ZrAu2Ga (I4/mmm)

The starting structure is a calculated one from the Alexandria database (agm002337515).

Structure relaxed by r2SCAN in our DFT code. Relaxed separately: PBEsol (our DFT code).

Computing times, on virtual CPUs of a shared AMD EPYC server
Method | k-points | One run
r2SCAN (our DFT code) | 12×12×12 | 57 s on 1 CPU
r2SCAN (VASP) | 12×12×12 | not given
PBEsol (our DFT code) | 12×12×12 | 40 s on 1 CPU
r2SCAN+SOC (our DFT code) | 12×12×12 | 76 s on 2 CPUs
OFR2 (VASP) | 12×12×12 | not given
HSE06 (VASP) | 10×10×10 | not given
One run is the wall time to compute the 4-atom cell from scratch, at fixed geometry with those k-points, plus any analysis of its bands, orbitals and charges, which differs between methods. HSE06 (VASP) takes its exact exchange from every second k-point along each axis.

The plasma energy is the unscreened one, from the bands' slopes on the Fermi surface, which was sampled on a fine grid of its own, and not on the k-mesh. It is not the plasmon's energy, which is shifted by transitions between bands. Among metals that have been measured, Drude fits to optical data mostly come within 10% of such values for simple and noble metals. They are up to about 40% lower for transition metals and their compounds, and lower still for strongly correlated ones. The mean over directions is a root mean square. Spin-orbit coupling can matter with Au: in tests on metals with 5d elements, it lowered the plasma energy by 5% typically and 17% at most. The product ρλ of resistivity and mean free path follows from the Fermi surface alone, which was sampled on a fine grid of its own, and not on the k-mesh. It assumes one mean free path λ for all electrons, and gives neither ρ nor λ by itself. The smaller it is, the less resistivity a thin film's or wire's surfaces add. As a guide to real films it is rough: among metals that have been measured, fits to resistivity against thickness match it for some, and are larger for most, at times tenfold. The mean over directions is a harmonic one, and can be far from the value in any one direction: here the values in the basal plane and along c differ by a factor of up to 1.6. Spin-orbit coupling can matter with Au: in tests on W and Pt, it raised ρλ by 10 to 25%.

The crystal is tetragonal (I4/mmm). Its primitive cell in JSON:
{"lattice_angstrom": [[-2.1481, 2.1481, 3.9384], [2.1481, -2.1481, 3.9384], [2.1481, 2.1481, -3.9384]], "species": ["Ga", "Zr", "Au", "Au"], "fractional": [[0.5, 0.5, 0.0], [0.0, 0.0, 0.0], [0.75, 0.25, 0.5], [0.25, 0.75, 0.5]]}

Formation energy (eV/atom): r2SCAN gives −0.474, PBEsol gives −0.488
Volume per atom (Å³): r2SCAN gives 18.17, PBEsol gives 17.76
Drude plasma energy (mean over directions), in eV: r2SCAN gives 5.36, PBEsol gives 5.20
Resistivity times mean free path, ρλ (mean over directions), in 10⁻¹⁶ Ω m²: r2SCAN gives 12.0, PBEsol gives 12.0

It has no band gap in r2SCAN. It has none in HSE06 either. The hybrid HSE06 in our DFT code has no result, as it relaxes the parent to another structure.

At 0 K, PBEsol finds an imaginary vibration in a supercell of 256 atoms, which may only come from too few k-points.